Hg2SSe (P63mc)

The starting structure is that of ZnS (P6_3mc), with Zn replaced by Hg and half of the S replaced by Se in one ordered arrangement.

GPAW relaxed the cell in PBE, with GPAW's PBE PAW data sets, plane waves to 500 eV, Gaussian smearing of 0.02 eV. A copy was also relaxed with the machine-learned potential PET-MAD-S 1.6.

Computing times, on virtual CPUs of a shared server
Method | k-points | One run
PBE (GPAW) | 7×7×2 | 2.1 min on 2 CPUs
HSE06 (VASP) | 4×4×1 | not given
PET-MAD-S 1.6 | n/a | under 1 s on 1 CPU
One run is the wall time to compute the 8-atom cell from scratch, at fixed geometry with those k-points, plus any analysis of its bands, orbitals and charges, which differs between methods.

The formation energy's elemental references include the S8 molecule.

The crystal is hexagonal (P63mc). Its primitive cell in POSCAR format:
Hg2SSe
1.0
4.3357 0 0
-2.1678 3.7548 0
0 0 14.1964
S Se Hg
2 2 4
Direct
0.6667 0.3333 0.9385
0.3333 0.6667 0.4385
0 0 0.6861
0 0 0.1861
0.6667 0.3333 0.7553
0.3333 0.6667 0.2553
0 0 0.495
0 0 0.995

Property | Method and value
Formation energy (eV/atom) | PBE gives −0.209, PET-MAD-S 1.6 gives −0.235
Volume per atom (Å³) | PBE gives 28.89, PET-MAD-S 1.6 gives 27.94
Bulk modulus (GPa) | PBE gives 46, PET-MAD-S 1.6 gives 50
Highest TO phonon at Γ (cm⁻¹) | PBE gives 241, PET-MAD-S 1.6 gives 246

It has no band gap in PBE. The force field Stillinger-Weber disagrees on the highest TO phonon at Γ, giving 339 cm⁻¹.

A sample of this composition has been made, with a cell that fits F-43m (Voronin et al., 2001).

At 0 K, PBE finds no imaginary vibration at the zone centre.